GaSb3As4 (P-3m1)

This crystal was built from GaAl3As4 (P-3m1; itself made from AlAs by substitution) by replacing Al by Sb.

Structure relaxed by PBEsol in our DFT code. Relaxed separately: the hybrid HSE06 (our DFT code), the machine-learned potential SevenNet-l3i5 and r2SCAN (our DFT code).

Computing times, on virtual CPUs of a shared Intel Xeon server
Method | k-points | One run
PBEsol (our DFT code) | 11×11×3 | 3.6 min on 1 CPU
MS-B86bl (VASP) | 11×11×3 | not given
r2SCAN (our DFT code) | 11×11×3 | 2.1 min on 1 CPU
HSE12s (our DFT code) | 9×9×3 | 2 min on 12 CPUs
HSE06 (our DFT code) | 9×9×3 | 2.4 min on 12 CPUs
HSE06 (VASP) | 12×12×4 | not given
SevenNet-l3i5 | n/a | 1 s on 1 CPU
One run is the wall time to compute the 8-atom cell from scratch, at fixed geometry with those k-points, plus any analysis of its bands, orbitals and charges, which differs between methods. HSE06 (VASP) takes its exact exchange from every second k-point along each axis.

A machine-learned potential finds that this structure, once disturbed, distorts and gains at least 103 meV per atom. PBEsol: This metal's shear constants change too much with the k-mesh or smearing to give. HSE06 tends to make a metal's bands too wide and its moments too large, so a GGA is often nearer to measurement. The density of states is a broadened average over interpolated bands, and can be 20% or more from the value at the Fermi level itself.

Trigonal, P-3m1 (No. 164), with a = 3.892 Å, c = 13.975 Å
Sb 2c (0, 0, 0.2383), 1b (0, 0, 1/2)
Ga 1a (0, 0, 0)
As 2d (2/3, 1/3, 0.1106), 2d (1/3, 2/3, 0.3716)

Property | PBEsol | HSE06 | SevenNet-l3i5 | r2SCAN
Formation energy (eV/atom) | 0.078 | 0.124 | 0.096 | 0.125
Volume per atom (Å³) | 22.92 | 23.22 | 24.26 | 23.54
Bulk modulus (GPa) | 68 | n/a | n/a | 65
Density of states at E_F (states/eV per atom) | 0.41 | 0.32 | n/a | 0.37
Highest phonon at Γ (cm⁻¹) | 184 | 194 | 140 | 189

It has no band gap in PBEsol, and the states at the Fermi level are mainly As p and Sb p. It has none in HSE12s or HSE06 either.

At 0 K, PBEsol finds it unstable, with imaginary vibration at the zone centre (down to 84i cm⁻¹). In PBEsol it is unstable against its elements.